Computed properties of MgCd3Sc6Ag2 (I4mm)

This crystal was built from Mg2Sc3Ag (P4/mmm) by replacing 75% of the Mg by Cd in an ordered pattern.

Structure relaxed by r2SCAN in a DFT program. Relaxed separately: PBEsol and the machine-learned potential MACE-MPA-0.

Computing times, on virtual CPUs of a shared AMD EPYC server
Method | k-points | One run
r2SCAN | 7×7×7 | 2.4 min on 1 CPU
PBEsol | 7×7×7 | 1.7 min on 1 CPU
MACE-MPA-0 | n/a | under 1 s on 1 CPU
One run is the wall time to compute the 12-atom cell from scratch, at fixed geometry with those k-points, plus any analysis of its bands, orbitals and charges, which differs between methods.

The density of states is a broadened average over interpolated bands, and can be 20% or more from the value at the Fermi level itself.

The crystal is tetragonal (I4mm). Its primitive cell in extended XYZ format, in Å:
12
Lattice="-3.4666 3.4666 0 -3.4666 -3.4666 0 3.4666 0 10.6607" pbc="T T T"
Cd -1.733 -1.733 1.793
Cd -1.733 1.733 1.811
Cd -1.733 -1.733 8.865
Mg -1.733 1.733 8.843
Sc 0 0 0.032
Sc -3.467 0 0.032
Sc 0 0 3.647
Sc -3.467 0 3.647
Sc 0 0 6.979
Sc -3.467 0 6.979
Ag -1.733 -1.733 5.304
Ag -1.733 1.733 5.372

Formation energy (eV/atom): r2SCAN gives −0.279, PBEsol gives −0.274, MACE-MPA-0 gives −0.247
Volume per atom (Å³): r2SCAN gives 21.35, PBEsol gives 20.71, MACE-MPA-0 gives 21.72
Bulk modulus (GPa): r2SCAN gives 73, PBEsol gives 75, MACE-MPA-0 gives 63
Density of states within 0.4 eV of E_F (states/eV per atom): r2SCAN gives 0.87, PBEsol gives 1.02
Shear modulus (GPa): r2SCAN gives 38, PBEsol gives 36, MACE-MPA-0 gives 31

It has no band gap in r2SCAN, and the states at the Fermi level are mainly Sc d.

At 0 K, PBEsol finds no imaginary vibration at the zone centre. Its r2SCAN energy of mixing from Mg2Sc3Ag and Cd2Sc3Ag in the P4/mmm structure is −4 meV/atom.